Computed properties of Y3Sc3AlN7 (R3m)

Y3Sc3AlN7 was built from Y3Sc3InN7 (R3m; itself made from ScN by substitution) by replacing In by Al.

How was it computed?
PBE: plane-wave DFT (VASP), gave the structure
PET-OMat-S: machine-learned potential, relaxed for itself
SCAN: meta-GGA DFT (VASP), at the PBE geometry

Computing times, on virtual CPUs of a shared server
Method | k-points | One run
PBE (VASP) | 9×9×9 | 3.5 min on 6 CPUs
SCAN (VASP) | 9×9×9 | 32 min on 6 CPUs
PET-OMat-S | n/a | under 1 s on 1 CPU
One run is the wall time to compute the 14-atom cell from scratch, at fixed geometry with those k-points, plus any analysis of its bands, orbitals and charges, which differs between methods.

Where are the atoms?
The crystal is trigonal (R3m). Its primitive cell in extended XYZ format, in Å:
14
Lattice="0 -2.8457 -1.643 0 2.8457 -1.643 18.6437 0.9486 1.643" pbc="T T T"
N 17.214 1.897 0
N 14.63 0.949 -1.643
N 11.748 0 0
N 9.513 1.897 0
N 6.631 0.949 -1.643
N 4.049 0 0
N 1.468 -0.949 -1.643
Sc 15.923 0 0
Sc 5.337 -0.949 -1.643
Sc 2.761 0.949 -1.643
Y 0.02 0 0
Y 13.179 1.897 0
Y 8.081 0 0
Al 10.63 0.949 -1.643

Y has 6 N at 2.38 to 2.39 Å; Sc has 6 N at 2.29 to 2.30 Å; Al has 6 N at 2.20 Å.

What is known of its stability?
At 0 K, PET-OMat-S finds no imaginary vibration in a supercell of 56 atoms.

What does the calculation predict?
Band gap (eV): PBE gives 0.15, SCAN gives 0.54
Formation energy (eV/atom): PBE gives −1.632, PET-OMat-S gives −1.688
Volume per atom (Å³): PBE gives 12.45, PET-OMat-S gives 12.44
Bulk modulus (GPa): PET-OMat-S gives 174
Harmonic-mean electron mass (m_e): SCAN gives 0.273
Harmonic-mean hole mass (m_e): SCAN gives 0.40

Local-orbital LDA in the program SIESTA disagrees on the formation energy, giving −2.263 eV/atom.